Monoclinic AmS2 from first principles

AmS2 was modelled from CmS2 (P4/nmm) by replacing Cm by Am.

How was it computed?
The geometry is from PBEsol (our DFT code, 420 eV cutoff) under symmetry constraints. Single-point runs followed with the hybrid HSE06 (our DFT code).

Computing times, on virtual CPUs of a shared AMD EPYC server
Method | k-points | One run
PBEsol (our DFT code) | 8×5×4 | 3.4 min on 1 CPU
r2SCAN (our DFT code) | 8×5×4 | 1.7 min on 4 CPUs
MS1 (VASP) | 8×5×4 | not given
HISS (our DFT code) | 5×3×2 | 11 min on 8 CPUs
HSE06 (our DFT code) | 8×5×4 | 40 min on 16 CPUs
One run is the wall time to compute the 12-atom cell from scratch, at fixed geometry with those k-points, plus any analysis of its bands, orbitals and charges, which differs between methods.

The formation energy's elemental references include fcc Am and the S8 molecule. Several 5f metals to which DFT gives moments, such as δ-Pu and UAl2, really have no magnetic order. Spin-orbit coupling is strong in a 5f shell, and a method leaves it out unless its name or settings say otherwise. Spin-orbit coupling splits 5f bands by about 1 eV, so the gaps, masses and densities of states of a method without it are rough. PBEsol: Without a Hubbard U, the 5f levels lie too near the Fermi level, and PBEsol's volumes for magnetic 5f compounds are typically 4 to 5% below the measured ones. HSE06: A partly filled 5f shell can settle in one of several states, which need not be the lowest, nor the same in every cell. HSE06 tends to make a metal's bands too wide and its moments too large, so a GGA is often nearer to measurement. The density of states is a broadened average over interpolated bands, and can be 20% or more from the value at the Fermi level itself. Bulk AmS2 was computed with one antiparallel order, which can lower its symmetry. At its relaxed geometry under PBEsol, the parallel order ends about 75 meV per magnetic atom lower, so the moment, gap and stability given are not the ground state's.

Where are the atoms?
data_AmS2
_symmetry_space_group_name_H-M 'P21/m'
_symmetry_Int_Tables_number 11
_cell_length_a 3.843
_cell_length_b 3.837
_cell_length_c 7.815
_cell_angle_alpha 90
_cell_angle_beta 90.76
_cell_angle_gamma 90
loop_
_atom_site_label
_atom_site_fract_x
_atom_site_fract_y
_atom_site_fract_z
S1 0.7495 0.75 0.0002
S2 0.2568 0.75 0.363
Am1 0.7585 0.25 0.2772

What does the calculation predict?
Method | Formation energy (eV/atom) | Volume per atom (Å³) | Density of states within 0.4 eV of E_F (states/eV per atom)
PBEsol | −1.543 | 19.21 | 1.48
HSE06 | n/a | n/a | 0.17

It has no band gap in PBEsol, and the states at the Fermi level are mainly Am f. It has none in HSE06 either. r2SCAN in our DFT code disagrees on the volume per atom, giving 20.72 Å³.